Relaxed structures: MgIn2GeN4

Biaxial strain was applied to MgIn2GeN4 in the (100) plane. Positive strain is tensile. Indices refer to the conventional cell of the ordered crystal (I-42m). The atoms and the rest of the lattice relaxed, so that the only stress is the imposed one.

MgIn2GeN4 (I-42m), relaxed in HSE06 (our DFT code):
{"group": "I-42m", "cell": {"a": 4.831, "c": 9.264}, "sites": [["Ge", "2b", 0, 0, 0.5], ["In", "4d", 0, 0.5, 0.25], ["Mg", "2a", 0, 0, 0], ["N", "8i", 0.229, 0.229, 0.6116]]}

MgIn2GeN4 (I-42m), relaxed in LDA (VASP):
{"group": "I-42m", "cell": {"a": 4.805, "c": 9.234}, "sites": [["Ge", "2b", 0, 0, 0.5], ["In", "4d", 0, 0.5, 0.25], ["Mg", "2a", 0, 0, 0], ["N", "8i", 0.232, 0.232, 0.6119]]}

MgIn2GeN4 (I-42m), relaxed in MS1 (VASP):
{"group": "I-42m", "cell": {"a": 4.845, "c": 9.332}, "sites": [["Ge", "2b", 0, 0, 0.5], ["In", "4d", 0, 0.5, 0.25], ["Mg", "2a", 0, 0, 0], ["N", "8i", 0.2293, 0.2293, 0.61]]}

MgIn2GeN4 (I-42m), -0.5% biaxial strain in the (100) plane, relaxed in HSE06 (our DFT code):
{"group": "I222", "cell": {"a": 4.807, "b": 4.858, "c": 9.218}, "sites": [["Ge", "2c", 0, 0, 0.5], ["In", "4j", 0, 0.5, 0.2502], ["Mg", "2a", 0, 0, 0], ["N", "8k", 0.2292, 0.2289, 0.3885]]}

MgIn2GeN4 (I-42m), -0.5% biaxial strain in the (100) plane, relaxed in PBEsol (our DFT code):
{"group": "I222", "cell": {"a": 4.816, "b": 4.868, "c": 9.218}, "sites": [["Ge", "2c", 0, 0, 0.5], ["In", "4j", 0, 0.5, 0.2503], ["Mg", "2a", 0, 0, 0], ["N", "8k", 0.2302, 0.2299, 0.3888]]}

MgIn2GeN4 (I-42m), -0.5% biaxial strain in the (100) plane, relaxed in r2SCAN (our DFT code):
{"group": "I222", "cell": {"a": 4.814, "b": 4.865, "c": 9.248}, "sites": [["Ge", "2c", 0, 0, 0.5], ["In", "4j", 0, 0.5, 0.2502], ["Mg", "2a", 0, 0, 0], ["N", "8k", 0.2297, 0.2294, 0.3892]]}

MgIn2GeN4 (I-42m), -0.5% biaxial strain in the (100) plane, relaxed in LDA (VASP):
{"group": "I222", "cell": {"a": 4.781, "b": 4.834, "c": 9.188}, "sites": [["Ge", "2c", 0, 0, 0.5], ["In", "4j", 0, 0.5, 0.2503], ["Mg", "2a", 0, 0, 0], ["N", "8k", 0.2323, 0.2319, 0.3882]]}

MgIn2GeN4 (I-42m), -0.5% biaxial strain in the (100) plane, relaxed in MS1 (VASP):
{"group": "I222", "cell": {"a": 4.821, "b": 4.871, "c": 9.286}, "sites": [["Ge", "2c", 0, 0, 0.5], ["In", "4j", 0, 0.5, 0.2505], ["Mg", "2a", 0, 0, 0], ["N", "8k", 0.2297, 0.2291, 0.3901]]}

MgIn2GeN4 (I-42m), -1% biaxial strain in the (100) plane, relaxed in HSE06 (our DFT code):
{"group": "I222", "cell": {"a": 4.782, "b": 4.884, "c": 9.172}, "sites": [["Ge", "2c", 0, 0, 0.5], ["In", "4j", 0, 0.5, 0.2505], ["Mg", "2a", 0, 0, 0], ["N", "8k", 0.2295, 0.2289, 0.3886]]}

MgIn2GeN4 (I-42m), -1% biaxial strain in the (100) plane, relaxed in PBEsol (our DFT code):
{"group": "I222", "cell": {"a": 4.792, "b": 4.895, "c": 9.171}, "sites": [["Ge", "2c", 0, 0, 0.5], ["In", "4j", 0, 0.5, 0.2505], ["Mg", "2a", 0, 0, 0], ["N", "8k", 0.2305, 0.2298, 0.3889]]}

MgIn2GeN4 (I-42m), -1% biaxial strain in the (100) plane, relaxed in r2SCAN (our DFT code):
{"group": "I222", "cell": {"a": 4.79, "b": 4.892, "c": 9.202}, "sites": [["Ge", "2c", 0, 0, 0.5], ["In", "4j", 0, 0.5, 0.2505], ["Mg", "2a", 0, 0, 0], ["N", "8k", 0.23, 0.2294, 0.3893]]}

MgIn2GeN4 (I-42m), -1% biaxial strain in the (100) plane, relaxed in LDA (VASP):
{"group": "I222", "cell": {"a": 4.757, "b": 4.861, "c": 9.141}, "sites": [["Ge", "2c", 0, 0, 0.5], ["In", "4j", 0, 0.5, 0.2506], ["Mg", "2a", 0, 0, 0], ["N", "8k", 0.2326, 0.2318, 0.3883]]}

MgIn2GeN4 (I-42m), -1% biaxial strain in the (100) plane, relaxed in MS1 (VASP):
{"group": "I222", "cell": {"a": 4.797, "b": 4.897, "c": 9.239}, "sites": [["Ge", "2c", 0, 0, 0.5], ["In", "4j", 0, 0.5, 0.2509], ["Mg", "2a", 0, 0, 0], ["N", "8k", 0.2301, 0.229, 0.3902]]}

MgIn2GeN4 (I-42m), -1.5% biaxial strain in the (100) plane, relaxed in HSE06 (our DFT code):
{"group": "I222", "cell": {"a": 4.758, "b": 4.91, "c": 9.125}, "sites": [["Ge", "2c", 0, 0, 0.5], ["In", "4j", 0, 0.5, 0.2508], ["Mg", "2a", 0, 0, 0], ["N", "8k", 0.2297, 0.2289, 0.3887]]}

MgIn2GeN4 (I-42m), -1.5% biaxial strain in the (100) plane, relaxed in PBEsol (our DFT code):
{"group": "I222", "cell": {"a": 4.768, "b": 4.921, "c": 9.125}, "sites": [["Ge", "2c", 0, 0, 0.5], ["In", "4j", 0, 0.5, 0.2508], ["Mg", "2a", 0, 0, 0], ["N", "8k", 0.2308, 0.2298, 0.389]]}

MgIn2GeN4 (I-42m), -1.5% biaxial strain in the (100) plane, relaxed in r2SCAN (our DFT code):
{"group": "I222", "cell": {"a": 4.766, "b": 4.918, "c": 9.155}, "sites": [["Ge", "2c", 0, 0, 0.5], ["In", "4j", 0, 0.5, 0.2508], ["Mg", "2a", 0, 0, 0], ["N", "8k", 0.2303, 0.2294, 0.3893]]}

MgIn2GeN4 (I-42m), -1.5% biaxial strain in the (100) plane, relaxed in LDA (VASP):
{"group": "I222", "cell": {"a": 4.733, "b": 4.889, "c": 9.095}, "sites": [["Ge", "2c", 0, 0, 0.5], ["In", "4j", 0, 0.5, 0.2509], ["Mg", "2a", 0, 0, 0], ["N", "8k", 0.2329, 0.2317, 0.3884]]}

MgIn2GeN4 (I-42m), -1.5% biaxial strain in the (100) plane, relaxed in MS1 (VASP):
{"group": "I222", "cell": {"a": 4.773, "b": 4.922, "c": 9.193}, "sites": [["Ge", "2c", 0, 0, 0.5], ["In", "4j", 0, 0.5, 0.2512], ["Mg", "2a", 0, 0, 0], ["N", "8k", 0.2304, 0.229, 0.3903]]}

MgIn2GeN4 (I-42m), -1.5% biaxial strain in the (100) plane, other dimensions held, relaxed in HSE06 (our DFT code):
{"group": "I222", "cell": {"a": 4.758, "b": 4.831, "c": 9.125}, "sites": [["Ge", "2c", 0, 0, 0.5], ["In", "4j", 0, 0.5, 0.2504], ["Mg", "2a", 0, 0, 0], ["N", "8k", 0.2302, 0.2298, 0.3889]]}

MgIn2GeN4 (I-42m), -1.5% biaxial strain in the (100) plane, other dimensions held, relaxed in PBEsol (our DFT code):
{"group": "I222", "cell": {"a": 4.768, "b": 4.84, "c": 9.125}, "sites": [["Ge", "2c", 0, 0, 0.5], ["In", "4j", 0, 0.5, 0.2504], ["Mg", "2a", 0, 0, 0], ["N", "8k", 0.2312, 0.2307, 0.3892]]}

MgIn2GeN4 (I-42m), -1.5% biaxial strain in the (100) plane, other dimensions held, relaxed in r2SCAN (our DFT code):
{"group": "I222", "cell": {"a": 4.766, "b": 4.838, "c": 9.155}, "sites": [["Ge", "2c", 0, 0, 0.5], ["In", "4j", 0, 0.5, 0.2504], ["Mg", "2a", 0, 0, 0], ["N", "8k", 0.2307, 0.2302, 0.3895]]}

MgIn2GeN4 (I-42m), -1.5% biaxial strain in the (100) plane, other dimensions held, relaxed in LDA (VASP):
{"group": "I222", "cell": {"a": 4.733, "b": 4.805, "c": 9.095}, "sites": [["Ge", "2c", 0, 0, 0.5], ["In", "4j", 0, 0.5, 0.2504], ["Mg", "2a", 0, 0, 0], ["N", "8k", 0.2333, 0.2327, 0.3885]]}

MgIn2GeN4 (I-42m), -1.5% biaxial strain in the (100) plane, other dimensions held, relaxed in MS1 (VASP):
{"group": "I222", "cell": {"a": 4.773, "b": 4.845, "c": 9.193}, "sites": [["Ge", "2c", 0, 0, 0.5], ["In", "4j", 0, 0.5, 0.2506], ["Mg", "2a", 0, 0, 0], ["N", "8k", 0.2306, 0.2299, 0.3905]]}
